Relaxed structures: Y2ScIn3Se6

In Y2ScIn3Se6, one In atom in 12 (site 2 of 2) was replaced by Cd, Tl or Pb. All runs used one cell of 48 atoms, in which the atoms and the lattice relaxed.

Y2ScIn3Se6 (C2/m), relaxed in r2SCAN:
{"group": "C2/m", "cell": {"a": 7.05, "b": 12.201, "c": 8.039, "beta": 106.94}, "sites": [["In", "2d", 0, 0.5, 0.5], ["In", "4h", 0, 0.1692, 0.5], ["Sc", "2a", 0, 0, 0], ["Se", "4i", 0.2482, 0.5, 0.2078], ["Se", "8j", 0.228, 0.1601, 0.2033], ["Y", "4g", 0, 0.3335, 0]]}

Y2ScIn3Se6 (C2/m), relaxed in r2SCAN+rVV10:
{"group": "C2/m", "cell": {"a": 7.0, "b": 12.113, "c": 7.991, "beta": 106.93}, "sites": [["In", "2d", 0, 0.5, 0.5], ["In", "4h", 0, 0.1698, 0.5], ["Sc", "2a", 0, 0, 0], ["Se", "4i", 0.249, 0.5, 0.2101], ["Se", "8j", 0.2286, 0.1601, 0.2052], ["Y", "4g", 0, 0.3336, 0]]}

Cd substituting for In (site 2 of 2) in Y2ScIn3Se6 (C2/m), 1 in 12, spin-polarized, relaxed in r2SCAN:
48
Lattice="5.8597 6.0962 -7.651 5.8597 -6.0962 -7.651 -8.2251 -6.0962 -7.6551" pbc="T T T"
In 2.33 -4.035 -19.121
Se 0.02 -8.04 -16.862
Se 3.411 -6.085 -16.891
Se 0.027 -4.14 -16.863
Se 3.541 -1.96 -16.858
Y -2.363 -8.121 -15.293
Sc 1.155 -6.095 -15.301
Y -2.364 -4.064 -15.297
Y 4.671 -4.065 -15.286
Y 1.153 -2.03 -15.293
Y 8.196 -2.024 -15.316
Sc -2.363 0.001 -15.296
Se 2.292 -8.056 -13.751
Se -1.224 -10.238 -13.749
Se -1.092 -6.074 -13.681
Se 2.254 -4.143 -13.704
Se -1.228 -1.967 -13.712
Se 5.813 -1.943 -13.747
Se 2.422 0.011 -13.718
Se 9.454 0.004 -13.715
In -0.013 -8.148 -11.479
In -3.511 -6.088 -11.481
In 3.484 -6.088 -11.477
Cd -0.013 -4.092 -11.479
In 7.029 -4.032 -11.477
In -3.509 -2.077 -11.495
In 3.482 -2.077 -11.463
In -0.013 -0.025 -11.479
In 7.029 -0.003 -11.477
In 3.503 2.061 -11.488
Se 1.066 -6.074 -9.277
Se -2.281 -4.143 -9.254
Se -5.967 -6.103 -9.244
Se 4.737 -4.138 -9.21
Se 1.201 -1.967 -9.246
Se 4.604 0.004 -9.239
Se 1.197 1.955 -9.209
Se 4.74 4.144 -9.205
Sc -1.182 -6.095 -7.657
Y -4.698 -4.065 -7.672
Y 2.338 -4.064 -7.661
Y -1.18 -2.03 -7.665
Sc 2.337 0.001 -7.662
Se -0.054 -4.14 -6.095
Se 3.459 -1.952 -6.098
Se 0.08 -0.007 -6.063
Se 3.461 1.958 -6.093
In 1.169 -2.06 -3.826

Cd substituting for In (site 2 of 2) in Y2ScIn3Se6 (C2/m), 1 in 12, spin-polarized, relaxed in PBEsol:
48
Lattice="5.7529 5.9872 -7.5329 5.7529 -5.9872 -7.5329 -8.0747 -5.9872 -7.5366" pbc="T T T"
In 2.292 -3.945 -18.835
Se 3.349 -5.981 -16.67
Se 0.023 -7.9 -16.639
Se 0.027 -4.066 -16.647
Se 3.481 -1.923 -16.634
Y -2.316 -7.97 -15.055
Sc 1.133 -5.985 -15.07
Y -2.322 -3.995 -15.067
Y 1.132 -1.99 -15.064
Y 8.043 -1.983 -15.081
Sc -2.316 -0.002 -15.057
Y 4.577 -3.996 -15.048
Se -1.195 -10.055 -13.502
Se 2.247 -7.91 -13.502
Se 2.201 -4.069 -13.459
Se -1.202 -1.94 -13.468
Se 5.704 -1.913 -13.497
Se 2.378 0.007 -13.466
Se 9.286 0.001 -13.462
Se -1.067 -5.96 -13.436
In -0.013 -8.017 -11.302
In -3.449 -5.976 -11.307
In 3.423 -5.976 -11.296
Cd -0.013 -3.987 -11.302
In 6.901 -3.943 -11.3
In -3.447 -2.057 -11.308
In 3.421 -2.057 -11.295
In -0.013 -0.024 -11.302
In 6.901 -0.004 -11.3
In 3.435 2.043 -11.301
Se 1.041 -5.96 -9.167
Se -5.858 -5.992 -9.141
Se -2.226 -4.069 -9.144
Se 4.654 -4.065 -9.096
Se 1.176 -1.94 -9.135
Se 4.516 0.001 -9.137
Se 1.169 1.92 -9.101
Se 4.652 4.071 -9.101
Y -4.603 -3.996 -7.555
Sc -1.159 -5.985 -7.533
Y 2.296 -3.995 -7.537
Y -1.158 -1.99 -7.539
Sc 2.291 -0.002 -7.546
Se -0.052 -4.066 -5.956
Se 3.397 -1.916 -5.966
Se 3.394 1.922 -5.97
Se 0.079 -0.005 -5.929
In 1.148 -2.039 -3.767

Cd substituting for In (site 2 of 2) in Y2ScIn3Se6 (C2/m), 1 in 12, spin-polarized, relaxed in r2SCAN+rVV10:
48
Lattice="5.8174 6.0521 -7.6043 5.8174 -6.0521 -7.6043 -8.1668 -6.0521 -7.6093" pbc="T T T"
In 2.312 -3.998 -19.008
Se 0.019 -7.981 -16.774
Se 3.385 -6.041 -16.806
Se 0.026 -4.11 -16.775
Se 3.515 -1.946 -16.77
Y -2.346 -8.06 -15.199
Sc 1.145 -6.05 -15.206
Y -2.348 -4.036 -15.203
Y 4.634 -4.037 -15.19
Y 1.144 -2.014 -15.2
Y 8.136 -2.008 -15.224
Sc -2.346 0 -15.201
Se -1.214 -10.164 -13.652
Se 2.274 -7.998 -13.653
Se -1.085 -6.029 -13.576
Se 2.234 -4.113 -13.601
Se -1.219 -1.956 -13.609
Se 5.77 -1.929 -13.649
Se 2.405 0.011 -13.618
Se 9.386 0.004 -13.614
In -0.014 -8.101 -11.41
In -3.492 -6.047 -11.415
In 3.464 -6.047 -11.404
Cd -0.014 -4.043 -11.41
In 6.978 -3.997 -11.407
In -3.492 -2.065 -11.42
In 3.464 -2.065 -11.399
In -0.014 -0.021 -11.41
In 6.978 -0.001 -11.407
In 3.478 2.054 -11.416
Se -5.925 -6.06 -9.205
Se 1.057 -6.029 -9.243
Se -2.262 -4.113 -9.218
Se 4.706 -4.109 -9.167
Se 1.191 -1.956 -9.21
Se 4.571 0.004 -9.2
Se 1.186 1.941 -9.167
Se 4.707 4.114 -9.163
Sc -1.173 -6.05 -7.613
Y -4.662 -4.037 -7.629
Y 2.32 -4.036 -7.616
Y -1.172 -2.014 -7.619
Sc 2.318 0 -7.618
Se -0.054 -4.11 -6.044
Se 3.432 -1.939 -6.047
Se 0.08 -0.008 -6.01
Se 3.433 1.943 -6.043
In 1.161 -2.054 -3.803

Tl substituting for In (site 2 of 2) in Y2ScIn3Se6 (C2/m), 1 in 12, relaxed in r2SCAN:
48
Lattice="5.8749 6.1054 -7.6941 5.8749 -6.1054 -7.6941 -8.2367 -6.1054 -7.6907" pbc="T T T"
In 2.338 -4.035 -19.242
Se 0.034 -8.063 -16.952
Se 3.431 -6.107 -16.987
Se 0.035 -4.15 -16.948
Se 3.564 -1.954 -16.948
Sc 1.167 -6.109 -15.389
Y -2.36 -4.075 -15.382
Y 4.699 -4.073 -15.39
Y 1.168 -2.035 -15.385
Y 8.227 -2.037 -15.38
Sc 4.694 -0.003 -15.383
Se -1.236 -10.254 -13.822
Se 2.296 -8.06 -13.824
Se -1.104 -6.121 -13.802
Se 2.313 -4.152 -13.834
Se 5.826 -1.958 -13.82
Se -1.233 -1.946 -13.828
Se 2.429 -0.001 -13.785
Se 9.486 0.002 -13.787
In 3.53 -2.06 -11.55
In -0.007 -8.163 -11.539
In -3.537 -6.109 -11.536
In 3.522 -6.109 -11.542
Tl -0.007 -4.018 -11.539
In 7.048 -4.045 -11.541
In -3.545 -2.06 -11.528
In -0.007 0.018 -11.539
In 7.048 0.005 -11.541
In 3.522 2.07 -11.53
Se -5.973 -6.107 -9.288
Se 1.089 -6.121 -9.276
Se 4.739 -4.155 -9.262
Se 1.218 -1.946 -9.25
Se 4.611 0.002 -9.294
Se 1.221 1.956 -9.256
Se 4.743 4.147 -9.255
Se -2.328 -4.152 -9.244
Sc 5.874 -6.105 -7.695
Y -4.714 -4.073 -7.688
Y 2.345 -4.075 -7.696
Y -1.183 -2.035 -7.693
Y 5.87 -2.037 -7.702
Sc 2.348 0 -7.692
Se -0.049 -4.15 -6.13
Se 3.478 -1.959 -6.132
Se 0.083 -0.001 -6.096
Se 3.483 1.95 -6.126
In 1.173 -2.067 -3.847

Tl substituting for In (site 2 of 2) in Y2ScIn3Se6 (C2/m), 1 in 12, relaxed in PBEsol:
48
Lattice="5.7706 5.9984 -7.5758 5.7706 -5.9984 -7.5758 -8.0911 -5.9984 -7.5729" pbc="T T T"
In 2.295 -3.945 -18.941
Se 3.367 -5.997 -16.763
Se 0.032 -7.92 -16.726
Se 0.036 -4.076 -16.719
Se 3.5 -1.922 -16.721
Sc 1.146 -6.002 -15.152
Y 4.618 -4.004 -15.153
Y -2.317 -4.006 -15.143
Y 1.147 -1.996 -15.145
Y 8.082 -1.998 -15.142
Sc 4.61 -0.003 -15.148
Se -1.218 -10.073 -13.577
Se 2.255 -7.92 -13.579
Se -1.084 -6.018 -13.551
Se 2.275 -4.08 -13.586
Se -1.215 -1.908 -13.581
Se 5.723 -1.922 -13.574
Se 2.388 0.001 -13.537
Se 9.318 0.005 -13.539
In -0.008 -8.045 -11.362
In -3.477 -6.007 -11.357
In 3.461 -6.007 -11.367
In 6.923 -3.955 -11.363
Tl -0.008 -3.94 -11.362
In -3.483 -2.04 -11.357
In 3.468 -2.04 -11.366
In -0.008 0.019 -11.362
In 6.923 0.006 -11.363
In 3.461 2.053 -11.359
Se -5.87 -6.002 -9.183
Se 1.069 -6.018 -9.173
Se 4.654 -4.081 -9.157
Se 4.528 0.005 -9.188
Se -2.29 -4.08 -9.138
Se 1.2 -1.908 -9.143
Se 1.203 1.924 -9.147
Se 4.662 4.073 -9.146
Sc 5.768 -5.997 -7.578
Y -4.634 -4.004 -7.571
Y 2.302 -4.006 -7.581
Y -1.163 -1.996 -7.579
Y 5.764 -1.998 -7.584
Sc 2.308 0.002 -7.573
Se -0.051 -4.076 -6.005
Se 3.414 -1.926 -6.005
Se 0.084 -0.003 -5.965
Se 3.422 1.917 -5.994
In 1.153 -2.05 -3.788

Tl substituting for In (site 2 of 2) in Y2ScIn3Se6 (C2/m), 1 in 12, relaxed in r2SCAN+rVV10:
48
Lattice="5.8325 6.0614 -7.6495 5.8325 -6.0614 -7.6495 -8.1784 -6.0614 -7.647" pbc="T T T"
In 2.32 -3.998 -19.127
Se 0.032 -8.005 -16.87
Se 3.405 -6.062 -16.906
Se 0.034 -4.12 -16.864
Se 3.538 -1.941 -16.865
Sc 1.157 -6.065 -15.3
Y -2.344 -4.046 -15.294
Y 4.665 -4.045 -15.301
Y 1.159 -2.019 -15.295
Y 8.167 -2.021 -15.29
Sc 4.659 -0.003 -15.294
Se -1.229 -10.18 -13.728
Se 2.279 -8.002 -13.73
Se -1.097 -6.078 -13.705
Se 2.296 -4.123 -13.739
Se -1.226 -1.931 -13.734
Se 5.784 -1.943 -13.725
Se 2.411 0 -13.688
Se 9.418 0.003 -13.69
In -0.008 -8.112 -11.473
In -3.511 -6.066 -11.47
In 3.495 -6.066 -11.476
Tl -0.008 -3.984 -11.473
In 6.997 -4.008 -11.474
In -3.519 -2.054 -11.466
In 3.503 -2.054 -11.479
In -0.008 0.017 -11.473
In 6.997 0.005 -11.474
In 3.496 2.063 -11.467
Se -5.931 -6.063 -9.252
Se 4.577 0.003 -9.258
Se 1.081 -6.078 -9.24
Se -2.312 -4.123 -9.206
Se 4.704 -4.125 -9.224
Se 1.21 -1.931 -9.212
Se 1.213 1.943 -9.217
Se 4.71 4.117 -9.216
Sc 5.831 -6.061 -7.651
Y 2.327 -4.046 -7.651
Y -1.175 -2.019 -7.65
Y 5.827 -2.021 -7.657
Y -4.682 -4.045 -7.644
Sc 2.331 0.001 -7.648
Se -0.05 -4.12 -6.081
Se 3.452 -1.944 -6.083
Se 3.458 1.936 -6.075
Se 0.083 -0.002 -6.043
In 1.165 -2.06 -3.824

Pb substituting for In (site 2 of 2) in Y2ScIn3Se6 (C2/m), 1 in 12, relaxed in r2SCAN:
48
Lattice="5.911 6.1023 -7.7838 5.911 -6.1023 -7.7838 -8.1369 -6.1023 -7.6652" pbc="T T T"
Sc 3.677 -6.097 -23.21
In 2.439 -4.036 -19.36
Se 3.546 -6.13 -17.131
Se 0.14 -4.15 -17.067
Se 3.665 -1.932 -17.095
Se 0.145 -8.075 -17.001
Y 4.814 -4.068 -15.572
Y 8.316 -2.025 -15.571
Sc 1.313 -6.114 -15.537
Y 1.292 -2.027 -15.518
Y -2.232 -8.127 -15.416
Sc 4.772 -0.011 -15.45
Se 2.435 -4.152 -14.009
Se 5.939 -1.973 -13.986
Se 9.558 -0.011 -13.959
Se -1.115 -10.248 -13.85
Se 2.419 -8.034 -13.892
Se -1.054 -1.987 -13.854
Se 2.538 -0.028 -13.856
Se -0.907 -6.072 -13.834
In 3.545 -6.006 -11.671
In 7.11 -4.038 -11.661
In 7.11 -0.056 -11.661
In 0.087 -8.192 -11.602
Pb 0.087 -4.077 -11.602
In -3.385 -2.156 -11.565
In 3.558 -2.156 -11.638
In 0.087 0.02 -11.602
In 3.646 2.066 -11.627
In -3.372 -6.006 -11.532
Se 1.08 -6.072 -9.369
Se 4.663 -0.011 -9.362
Se 1.288 1.956 -9.353
Se 4.794 -4.141 -9.303
Se 1.228 -1.987 -9.349
Se 4.799 4.161 -9.335
Se -5.899 -6.079 -9.246
Se -2.262 -4.152 -9.194
Y 2.397 -4.067 -7.752
Sc 2.407 0.005 -7.777
Y 5.913 2.036 -7.786
Y -1.119 -2.027 -7.685
Y -4.641 -4.068 -7.631
Se 3.511 -1.942 -6.203
Se 0.161 0.023 -6.173
Se 3.516 1.961 -6.235
Se 0.033 -4.15 -6.136
In 1.2 -2.004 -3.877

Pb substituting for In (site 2 of 2) in Y2ScIn3Se6 (C2/m), 1 in 12, relaxed in PBEsol:
48
Lattice="5.7628 5.9821 -7.5256 5.7628 -5.9821 -7.5256 -8.0956 -5.9821 -7.5346" pbc="T T T"
Sc 3.42 -5.975 -22.566
In 2.257 -3.922 -18.795
Se 3.339 -5.944 -16.656
Se -0.008 -7.865 -16.616
Se 0.028 -4.061 -16.571
Se 3.473 -1.943 -16.613
Y 8.08 -1.987 -15.066
Sc 1.138 -5.988 -15.028
Y -2.321 -3.995 -14.999
Y 4.61 -3.991 -15.018
Y 1.141 -1.985 -15.008
Se -1.222 -10.043 -13.506
Se 2.255 -7.925 -13.501
Se 5.736 -1.882 -13.498
Se 2.389 0.038 -13.458
Se 9.278 0.028 -13.467
Se 2.245 -4.066 -13.37
Se -1.197 -1.942 -13.359
Se -1.086 -5.99 -13.344
In -0.017 -8.118 -11.294
In -3.575 -6.056 -11.29
In 3.541 -6.056 -11.298
Pb -0.017 -3.957 -11.294
In 6.912 -3.944 -11.29
In -3.582 -1.981 -11.294
In 3.547 -1.981 -11.294
In -0.017 0.109 -11.294
In 6.912 0.053 -11.29
In 3.472 2.06 -11.318
Se 1.052 -5.99 -9.244
Se -2.279 -4.066 -9.218
Se 1.162 -1.942 -9.229
Se -5.888 -6.02 -9.122
Se 4.668 -4.069 -9.114
Se 4.546 0.028 -9.112
Se 1.187 1.922 -9.082
Se 4.695 4.045 -9.056
Sc -1.173 -5.988 -7.56
Y -4.645 -3.991 -7.57
Y 2.286 -3.995 -7.589
Y -1.175 -1.985 -7.58
Y 5.744 -1.987 -7.513
Sc 2.308 0.008 -7.547
Se -0.063 -4.061 -6.017
Se 3.366 -1.937 -5.997
Se 0.091 -0.038 -5.941
Se 3.393 1.914 -5.94
In 1.149 -2.089 -3.764

Pb substituting for In (site 2 of 2) in Y2ScIn3Se6 (C2/m), 1 in 12, relaxed in r2SCAN+rVV10:
48
Lattice="5.8617 6.0584 -7.7333 5.8617 -6.0584 -7.7333 -8.0803 -6.0584 -7.6241" pbc="T T T"
Sc 3.638 -6.055 -23.067
In 2.411 -3.999 -19.237
Se 3.51 -6.089 -17.044
Se 0.13 -4.123 -16.98
Se 3.628 -1.92 -17.007
Se 0.138 -8.02 -16.913
Y 4.765 -4.042 -15.475
Y 8.242 -2.01 -15.474
Sc 1.294 -6.071 -15.439
Y 1.273 -2.013 -15.424
Sc 4.725 -0.012 -15.357
Y -2.223 -8.069 -15.323
Se 2.401 -4.125 -13.907
Se 5.881 -1.961 -13.884
Se -1.115 -10.176 -13.752
Se 2.391 -7.979 -13.79
Se -1.06 -1.972 -13.761
Se 2.509 -0.031 -13.752
Se 9.476 -0.015 -13.85
Se -0.915 -6.028 -13.732
In 3.522 -5.966 -11.581
In 7.05 -3.998 -11.586
In 3.532 -2.141 -11.573
In 7.05 -0.056 -11.586
In 3.608 2.059 -11.559
In 0.079 -8.131 -11.532
In -3.365 -5.966 -11.482
Pb 0.079 -4.01 -11.532
In -3.374 -2.141 -11.49
In 0.079 0.026 -11.532
Se 1.073 -6.028 -9.331
Se 4.756 -4.112 -9.258
Se 1.217 -1.972 -9.302
Se 4.623 -0.015 -9.323
Se 1.273 1.94 -9.312
Se 4.758 4.132 -9.295
Se -5.856 -6.036 -9.214
Se -2.244 -4.125 -9.157
Y 2.375 -4.041 -7.7
Sc 2.381 0.004 -7.73
Y 5.863 2.018 -7.74
Y -4.608 -4.042 -7.588
Y -1.115 -2.013 -7.639
Se 3.482 1.946 -6.181
Se 0.027 -4.123 -6.083
Se 3.48 -1.927 -6.144
Se 0.152 0.022 -6.116
In 1.188 -1.998 -3.853
